Computed properties of V2Co3Rh3 (R-3m)

This crystal was modelled from VCo3 (Pm-3m) by making a 1 + 1 superlattice of Co and Rh (111) planes.

Method
Structure relaxed by r2SCAN in the program VASP. Also run on that structure: RPA@r2SCAN (VASP). Relaxed separately: PBEsol (VASP) and the machine-learned potential SevenNet-l3i5.

Computing times, on virtual CPUs of a shared AMD EPYC server
Method | k-points | One run
r2SCAN (VASP) | 9×9×9 | not given
r2SCAN (GPAW) | 9×9×9 | 5.5 min on 8 CPUs
PBEsol (VASP) | 9×9×9 | not given
r2SCAN+rVV10 (VASP) | 9×9×9 | not given
RPA@r2SCAN (VASP) | n/a | not given
SevenNet-l3i5 | n/a | under 1 s on 1 CPU
One run is the wall time to compute the 8-atom cell from scratch, at fixed geometry with those k-points, plus any analysis of its bands, orbitals and charges, which differs between methods. The RPA's time for a cell covers about twenty starts of its program, on the primitive cell and several k-meshes, which count as one run.

The properties listed below are for a state with no moment on Co. The RPA's numerical error is about 5 meV per atom in a crystal with a clear gap and 15 in one without, or at times three times that, so it doesn't resolve smaller differences. Its formation energies count from magnetic elements whose own energies can be 0.1 to 0.2 eV per atom off. The density of states is a broadened average over interpolated bands, and can be 20% or more from the value at the Fermi level itself.

Structure
The crystal is trigonal (R-3m). Its primitive cell in POSCAR format:
V2Co3Rh3
1.0
0 -2.9944 -4.1752
2.5932 -1.4972 4.1752
-2.5932 -1.4972 4.1752
V Rh Co
2 3 3
Direct
0 0 0
0.5 0.5 0.5
0.5 0 0.5
0 0.5 0.5
0.5 0.5 0
0 0.5 0
0.5 0 0
0 0 0.5

Properties
Method | Formation energy (eV/atom) | Volume per atom (Å³) | Bulk modulus (GPa) | Density of states within 0.4 eV of E_F (states/eV per atom)
r2SCAN | −0.153 | 12.16 | n/a | 0.80
PBEsol | −0.249 | 11.96 | n/a | 0.92
RPA@r2SCAN | −0.205 | n/a | n/a | n/a
SevenNet-l3i5 | −0.189 | 12.69 | 223 | n/a

It has no band gap in r2SCAN, and the states at the Fermi level are mainly Co d and Rh d.

Stability
At 0 K, SevenNet-l3i5 finds it unstable, with imaginary vibration at the zone centre (down to 35i cm⁻¹).